Relaxed structures: Hf4ZrCN4

Biaxial strain was applied to Hf4ZrCN4 in the (001) plane. Positive strain is tensile. Indices refer to the conventional cell of the ordered crystal (Imm2). The atoms and the rest of the lattice relaxed, so that the only stress is the imposed one.

Hf4ZrCN4 (Imm2), -0.8% biaxial strain in the (001) plane, relaxed in r2SCAN (VASP):
{"group": "Imm2", "cell": {"a": 3.196, "b": 4.513, "c": 16.178}, "sites": [["C", "2b", 0, 0.5, 0.6024], ["Hf", "2a", 0, 0, 0.1988], ["Hf", "2a", 0, 0, 0.4008], ["Hf", "2a", 0, 0, 0.5996], ["Hf", "2a", 0, 0, 0.7999], ["N", "2b", 0, 0.5, 0.2012], ["N", "2b", 0, 0.5, 0.3955], ["N", "2b", 0, 0.5, 0.8017], ["N", "2b", 0, 0.5, 0.9991], ["Zr", "2a", 0, 0, 0.0009]]}

Hf4ZrCN4 (Imm2), -0.8% biaxial strain in the (001) plane, relaxed in PBEsol (VASP):
{"group": "Imm2", "cell": {"a": 3.179, "b": 4.489, "c": 16.088}, "sites": [["C", "2b", 0, 0.5, 0.602], ["Hf", "2a", 0, 0, 0.1994], ["Hf", "2a", 0, 0, 0.4007], ["Hf", "2a", 0, 0, 0.5997], ["Hf", "2a", 0, 0, 0.7997], ["N", "2b", 0, 0.5, 0.2008], ["N", "2b", 0, 0.5, 0.3962], ["N", "2b", 0, 0.5, 0.8016], ["N", "2b", 0, 0.5, 0.9994], ["Zr", "2a", 0, 0, 0.0005]]}

Hf4ZrCN4 (Imm2), -1.6% biaxial strain in the (001) plane, relaxed in r2SCAN (VASP):
{"group": "Imm2", "cell": {"a": 3.17, "b": 4.477, "c": 16.265}, "sites": [["C", "2b", 0, 0.5, 0.6024], ["Hf", "2a", 0, 0, 0.1988], ["Hf", "2a", 0, 0, 0.4008], ["Hf", "2a", 0, 0, 0.5996], ["Hf", "2a", 0, 0, 0.7998], ["N", "2b", 0, 0.5, 0.2012], ["N", "2b", 0, 0.5, 0.3956], ["N", "2b", 0, 0.5, 0.8016], ["N", "2b", 0, 0.5, 0.9991], ["Zr", "2a", 0, 0, 0.001]]}

Hf4ZrCN4 (Imm2), -1.6% biaxial strain in the (001) plane, relaxed in PBEsol (VASP):
{"group": "Imm2", "cell": {"a": 3.153, "b": 4.453, "c": 16.179}, "sites": [["C", "2b", 0, 0.5, 0.602], ["Hf", "2a", 0, 0, 0.1994], ["Hf", "2a", 0, 0, 0.4007], ["Hf", "2a", 0, 0, 0.5998], ["Hf", "2a", 0, 0, 0.7997], ["N", "2b", 0, 0.5, 0.2008], ["N", "2b", 0, 0.5, 0.3962], ["N", "2b", 0, 0.5, 0.8015], ["N", "2b", 0, 0.5, 0.9995], ["Zr", "2a", 0, 0, 0.0005]]}

Hf4ZrCN4 (Imm2), -2.4% biaxial strain in the (001) plane, relaxed in r2SCAN (VASP):
{"group": "Imm2", "cell": {"a": 3.144, "b": 4.441, "c": 16.36}, "sites": [["C", "2b", 0, 0.5, 0.6025], ["Hf", "2a", 0, 0, 0.1988], ["Hf", "2a", 0, 0, 0.4007], ["Hf", "2a", 0, 0, 0.5997], ["Hf", "2a", 0, 0, 0.7998], ["N", "2b", 0, 0.5, 0.2012], ["N", "2b", 0, 0.5, 0.3957], ["N", "2b", 0, 0.5, 0.8015], ["N", "2b", 0, 0.5, 0.9991], ["Zr", "2a", 0, 0, 0.001]]}

Hf4ZrCN4 (Imm2), -2.4% biaxial strain in the (001) plane, relaxed in PBEsol (VASP):
{"group": "Imm2", "cell": {"a": 3.128, "b": 4.417, "c": 16.275}, "sites": [["C", "2b", 0, 0.5, 0.602], ["Hf", "2a", 0, 0, 0.1993], ["Hf", "2a", 0, 0, 0.4006], ["Hf", "2a", 0, 0, 0.5998], ["Hf", "2a", 0, 0, 0.7997], ["N", "2b", 0, 0.5, 0.2008], ["N", "2b", 0, 0.5, 0.3963], ["N", "2b", 0, 0.5, 0.8013], ["N", "2b", 0, 0.5, 0.9995], ["Zr", "2a", 0, 0, 0.0006]]}

Hf4ZrCN4 (Imm2), -2.4% biaxial strain in the (001) plane, other dimensions held, relaxed in r2SCAN (VASP):
{"group": "Imm2", "cell": {"a": 3.144, "b": 4.441, "c": 16.096}, "sites": [["C", "2b", 0, 0.5, 0.6023], ["Hf", "2a", 0, 0, 0.1991], ["Hf", "2a", 0, 0, 0.4008], ["Hf", "2a", 0, 0, 0.5997], ["Hf", "2a", 0, 0, 0.7997], ["N", "2b", 0, 0.5, 0.2011], ["N", "2b", 0, 0.5, 0.3958], ["N", "2b", 0, 0.5, 0.8016], ["N", "2b", 0, 0.5, 0.9992], ["Zr", "2a", 0, 0, 0.0008]]}

Hf4ZrCN4 (Imm2), -2.4% biaxial strain in the (001) plane, other dimensions held, relaxed in PBEsol (VASP):
{"group": "Imm2", "cell": {"a": 3.128, "b": 4.417, "c": 16.004}, "sites": [["C", "2b", 0, 0.5, 0.6019], ["Hf", "2a", 0, 0, 0.1996], ["Hf", "2a", 0, 0, 0.4007], ["Hf", "2a", 0, 0, 0.5998], ["Hf", "2a", 0, 0, 0.7996], ["N", "2b", 0, 0.5, 0.2007], ["N", "2b", 0, 0.5, 0.3964], ["N", "2b", 0, 0.5, 0.8014], ["N", "2b", 0, 0.5, 0.9995], ["Zr", "2a", 0, 0, 0.0003]]}
